Crystal record: ZrTa2SiC2 (P63mc)

ZrTa2SiC2 was modelled from ZrTa2AlC2 (P63mc; itself made from Ta3AlC2 by substitution) by replacing Al by Si.

Structure relaxed by r2SCAN in our DFT code. Relaxed separately: PBEsol (our DFT code).

Computing times, on virtual CPUs of a shared Intel Xeon server
Method | k-points | One run
r2SCAN (our DFT code) | 12×12×2 | 2.5 min on 1 CPU
PBEsol (our DFT code) | 12×12×2 | 1.7 min on 1 CPU
r2SCAN-L (VASP) | 12×12×2 | not given
SCAN (VASP) | 12×12×2 | not given
HSE06 (our DFT code) | 11×11×2 | 2.3 min on 6 CPUs
HISS (our DFT code) | 11×11×2 | 2.4 min on 6 CPUs
One run is the wall time to compute the 12-atom cell from scratch, at fixed geometry with those k-points, plus any analysis of its bands, orbitals and charges, which differs between methods.

The formation energy's elemental references include diamond-cubic C. The resistivity is only the part that phonons cause in a perfect, ordered crystal, by the Boltzmann equation with harmonic phonons and no thermal expansion. In tests, half of 74 compounds measured 1.1 to 2 times r2SCAN's value, or 1.2 to 2.1 times PBEsol's, in part from their defects. A quarter measured more, carbides often several times as much, and a few about a third less than was computed. Spin-orbit coupling is left out, and can matter with Ta: in tests with Ta, W, Re, Ir and Pt, leaving it out put the resistivity 4 to 36% low. The mean over directions is the inverse of the mean conductivity, and is near a polycrystal's value.

Property | Method and value
Formation energy (eV/atom) | r2SCAN gives −0.747, PBEsol gives −0.737
Volume per atom (Å³) | r2SCAN gives 13.54, PBEsol gives 13.29
Resistivity from phonons at 300 K (mean over directions), in μΩ cm | r2SCAN gives 19.6, PBEsol gives 19.7
Bulk modulus (GPa) | PBEsol gives 229

It has no band gap in r2SCAN, and the states at the Fermi level are mainly Ta d and Zr d. It has none in HSE06 or HISS either.

At 0 K, r2SCAN finds no imaginary vibration in a supercell of 600 atoms.

The crystal is hexagonal (P63mc). Its primitive cell in extended XYZ format, in Å:
12
Lattice="3.2247 0 0 -1.6124 2.7927 0 0 0 18.0415" pbc="T T T"
C 1.612 0.931 7.688
C 1.612 0.931 1.219
C 0 1.862 10.24
C 0 1.862 16.708
Si 0 0 4.619
Si 0 0 13.64
Zr 0 1.862 2.521
Zr 1.612 0.931 11.542
Ta 0 1.862 6.545
Ta 1.612 0.931 15.566
Ta 0 0 8.981
Ta 0 0 18.001